Relaxed structures: TiPtGe

One point defect at a time was put into TiPtGe: Ge vacancy; Pt vacancy; Ge-on-Pt antisite. The perfect cell has 24 atoms. Its lattice was held, and the atoms relaxed.

A neutral Ge vacancy in TiPtGe (F-43m), 24-atom cell, relaxed in PBE (GPAW):
{"group": "F-43m", "cell": {"a": 11.975}, "sites": [["Ge", "4c", 0.25, 0.25, 0.25], ["Ge", "24f", 0, 0, 0.2473], ["Pt", "16e", 0.1235, 0.1235, 0.6235], ["Pt", "16e", 0.1254, 0.1254, 0.1254], ["Ti", "4a", 0, 0, 0], ["Ti", "4b", 0, 0, 0.5], ["Ti", "24g", 0.0003, 0.25, 0.75]]}

A neutral Pt vacancy in TiPtGe (F-43m), 24-atom cell, relaxed in PBE (GPAW):
{"group": "F-43m", "cell": {"a": 11.975}, "sites": [["Ge", "16e", 0.124, 0.124, 0.376], ["Ge", "16e", 0.1287, 0.1287, 0.8713], ["Pt", "4c", 0.25, 0.25, 0.25], ["Pt", "24f", 0, 0, 0.2508], ["Ti", "16e", 0.1253, 0.1253, 0.1253], ["Ti", "16e", 0.1348, 0.1348, 0.6348]]}

A neutral Ge-on-Pt antisite in TiPtGe (F-43m), 24-atom cell, spin-polarized, relaxed in PBE (GPAW):
{"group": "F-43m", "cell": {"a": 11.975}, "sites": [["Ge", "4d", 0.25, 0.25, 0.75], ["Ge", "16e", 0.1227, 0.1227, 0.8773], ["Ge", "16e", 0.125, 0.125, 0.375], ["Pt", "4c", 0.25, 0.25, 0.25], ["Pt", "24f", 0, 0, 0.2489], ["Ti", "16e", 0.1229, 0.1229, 0.6229], ["Ti", "16e", 0.126, 0.126, 0.126]]}
